Monoclinic Ag2CdGeO3Se from first principles

This crystal was derived from Cu2CdGeS3Se (Cm) by replacing Cu by Ag, then replacing S by O.

Method
Our DFT code relaxed the cell in r2SCAN, with our DFT code's soft PAW datasets, plane waves to 500 eV, Gaussian smearing of 0.1 eV. A copy was also relaxed with the hybrid HSE06 (our DFT code), PBEsol (our DFT code) and the machine-learned potential MACE-MPA-0.

Computing times, on virtual CPUs of a shared AMD EPYC server
Method | k-points | One run
r2SCAN (our DFT code) | 8×8×7 | 3.8 min on 1 CPU
PBEsol (our DFT code) | 8×8×7 | 2.1 min on 1 CPU
r2SCAN (our DFT code, second run) | 8×8×7 | 2.2 min on 1 CPU
HLE17 (VASP) | 8×8×7 | not given
HSE06 (our DFT code) | 8×8×7 | 2.1 min on 8 CPUs
MACE-MPA-0 | n/a | under 1 s on 1 CPU
One run is the wall time to compute the 8-atom cell from scratch, at fixed geometry with those k-points, plus any analysis of its bands, orbitals and charges, which differs between methods.

The density of states is a broadened average over interpolated bands, and can be 20% or more from the value at the Fermi level itself.

Structure
The crystal is monoclinic, Cm (No. 8), with a = 7.232 Å, b = 6.944 Å, c = 6.143 Å, β = 118.7°. Its sites are O 2a (0.178, 0, 0.355), 4b (0.105, 0.211, 0.719); Ag 4b (0.451, 0.298, 0.995); Ge 2a (0.053, 0, 0.539); Se 2a (0.690, 0, 0.230); Cd 2a (0.519, 0, 0.530).

Properties
Property | Method and value
Band gap (eV) | r2SCAN gives 0.06, HSE06 gives 0.83, PBEsol gives 0.00
Formation energy (eV/atom) | r2SCAN gives −0.845, HSE06 gives −0.772, PBEsol gives −0.717, MACE-MPA-0 gives −0.819
Volume per atom (Å³) | r2SCAN gives 16.91, HSE06 gives 17.30, PBEsol gives 16.40, MACE-MPA-0 gives 17.57
Bulk modulus (GPa) | r2SCAN gives 67, PBEsol gives 77, MACE-MPA-0 gives 59
Density of states at E_F (states/eV per atom) | PBEsol gives 0.07
Shear modulus (GPa) | r2SCAN gives 12, PBEsol gives 10, MACE-MPA-0 gives 12

The r2SCAN gap is so narrow that the bands may be crossed or inverted.

Stability
At 0 K, PBEsol finds no imaginary vibration at the zone centre.